Relaxed structures: WVO4

In WVO4, the spins of the V atoms were started parallel, alternating in sign from one plane of V to the next, or absent. Indices refer to the conventional cell of the ordered crystal (P21/c). On the tetragonal axes of the simpler crystal in which V and W aren't told apart, (001) is of the type {101}. The atoms, the lattice and the sizes of the moments relaxed in each state.

WVO4 (P21/c), spins ferromagnetic, relaxed in PBE (Quantum ESPRESSO):
{"group": "P2_1/c", "cell": {"a": 5.564, "b": 4.731, "c": 5.604, "beta": 116.72}, "sites": [["O", "4e", 0.1574, 0.7013, 0.3589], ["O", "4e", 0.3575, 0.2103, 0.6588], ["V", "2c", 0, 0, 0.5], ["W", "2b", 0.5, 0, 0]]}

WVO4 (P21/c), spins alternating (001) planes, relaxed in PBE (Quantum ESPRESSO):
{"group": "P2_1/c", "cell": {"a": 5.561, "b": 4.768, "c": 5.58, "beta": 118.17}, "sites": [["O", "4e", 0.1439, 0.2099, 0.8482], ["O", "4e", 0.3462, 0.705, 0.1414], ["V", "2b", 0.5, 0, 0], ["W", "2c", 0, 0, 0.5]]}

WVO4 (P21/c), no spin, relaxed in PBE (Quantum ESPRESSO):
{"group": "P2_1/c", "cell": {"a": 5.527, "b": 4.808, "c": 5.556, "beta": 120.04}, "sites": [["O", "4e", 0.1458, 0.2104, 0.7891], ["O", "4e", 0.3552, 0.7114, 0.71], ["V", "2b", 0.5, 0, 0], ["W", "2a", 0, 0, 0]]}
